Crystal record: FeCo2InGa3 (C2/m)

This crystal was derived from FeCo2Al4 (I4/mmm) by replacing Al by In, then replacing 75% of the In by Ga in an ordered pattern.

Method
We optimised the atoms and lattice with plane-wave r2SCAN, keeping the symmetry. For comparison we relaxed it with the hybrid HISS and the machine-learned potential SevenNet-l3i5.

Computing times, on virtual CPUs of a shared AMD EPYC server
Method | k-points | One run
r2SCAN | 9×9×9 | 2.9 min on 2 CPUs
HISS | 7×7×7 | 3.3 min on 12 CPUs
SevenNet-l3i5 | n/a | under 1 s on 1 CPU
PBEsol+DMFT (w2dynamics) | 8×8×8 | not given
One run is the wall time to compute the 7-atom cell from scratch, at fixed geometry with those k-points, plus any analysis of its bands, orbitals and charges, which differs between methods. DMFT's k-points and times are for primitive cells, which can have fewer atoms, and one run covers its bands and all the iterations of its loop.

r2SCAN tends to overstate a metal's moments. HISS tends to make a metal's bands too wide and its moments too large, so a GGA is often nearer to measurement. HISS is a doubly range-separated hybrid on PBE, with exact exchange only at middle range. The density of states is a broadened average over interpolated bands, and can be 20% or more from the value at the Fermi level itself. Bulk FeCo2InGa3 was computed with parallel spins. At its relaxed geometry under PBEsol, the lower of two antiparallel starts ends within 15 meV per magnetic atom, so the true order is left open. That test may not hold for r2SCAN, which finds much larger moments.

Properties
Formation energy (eV/atom): SevenNet-l3i5 gives −0.145
Spin moment per atom (μB): HISS gives 0.83
Volume per atom (Å³): SevenNet-l3i5 gives 14.43
Bulk modulus (GPa): SevenNet-l3i5 gives 120
Density of states within 0.4 eV of E_F (states/eV per atom): HISS gives 0.22

Dynamical mean-field theory (PBEsol+DMFT in w2dynamics; U = 7.3 eV and J = 0.88 eV on Co d; U = 6.6 eV and J = 0.82 eV on Fe d) describes the paramagnet at 600 K. Such results depend on U and J. The paramagnet is a Fermi liquid. It has a mass enhancement of 1.7 and no large unscreened d moment.

Stability
At 0 K, r2SCAN finds no imaginary vibration at the zone centre. Its r2SCAN energy of mixing from FeCo2In4 and FeCo2Ga4 in the I4/mmm structure is +38 meV/atom.

Structure
The crystal is monoclinic, C2/m (No. 12), with a = 5.914 Å, b = 8.349 Å, c = 4.934 Å, β = 124.2°. Its sites are Ga 4e (1/4, 1/4, 0), 2c (0, 0, 1/2); In 2d (0, 1/2, 1/2); Fe 2a (0, 0, 0); Co 4f (1/4, 1/4, 1/2).